Relaxed structures: HfTe2

One point defect at a time was put into HfTe2: Te vacancy; Hf vacancy; F interstitial. The perfect cell has 27 atoms. Its lattice was held, and the atoms relaxed.

A neutral Te vacancy in HfTe2 (P-3m1), 27-atom cell, relaxed in PBE+D3(BJ) (GPAW):
{"group": "R3m", "cell": {"a": 11.649, "c": 19.635}, "sites": [["Hf", "9b", 0.2098, 0.4196, 0.4512], ["Hf", "9b", 0.2218, 0.1109, 0.1106], ["Hf", "9b", 0.2222, 0.4444, 0.1078], ["Te", "3a", 0, 0, 0.0192], ["Te", "3a", 0, 0, 0.3505], ["Te", "9b", 0.1054, 0.2108, 0.5391], ["Te", "9b", 0.1087, 0.2175, 0.8658], ["Te", "9b", 0.1098, 0.5549, 0.8679], ["Te", "18c", 0.0056, 0.3373, 0.3528]]}

A neutral Hf vacancy in HfTe2 (P-3m1), 27-atom cell, relaxed in PBE+D3(BJ) (GPAW):
{"group": "R-3m", "cell": {"a": 11.649, "c": 19.635}, "sites": [["Hf", "6c", 0, 0, 0.3336], ["Hf", "18f", 0, 0.3307, 0], ["Te", "18h", 0.1106, 0.2213, 0.2426], ["Te", "18h", 0.1107, 0.5554, 0.5765], ["Te", "18h", 0.1111, 0.2222, 0.5752]]}

A neutral F interstitial in HfTe2 (P-3m1), 27-atom cell, relaxed in PBE+D3(BJ) (GPAW):
{"group": "R3m", "cell": {"a": 11.649, "c": 19.635}, "sites": [["F", "3a", 0, 0, 0.4801], ["Hf", "9b", 0.2078, 0.1039, 0.4431], ["Hf", "9b", 0.218, 0.109, 0.7694], ["Hf", "9b", 0.2221, 0.1111, 0.1053], ["Te", "3a", 0, 0, 0.014], ["Te", "3a", 0, 0, 0.3364], ["Te", "3a", 0, 0, 0.6759], ["Te", "9b", 0.0824, 0.5412, 0.2019], ["Te", "9b", 0.1072, 0.5536, 0.862], ["Te", "9b", 0.1107, 0.5554, 0.5285], ["Te", "18c", 0.0058, 0.3357, 0.016]]}
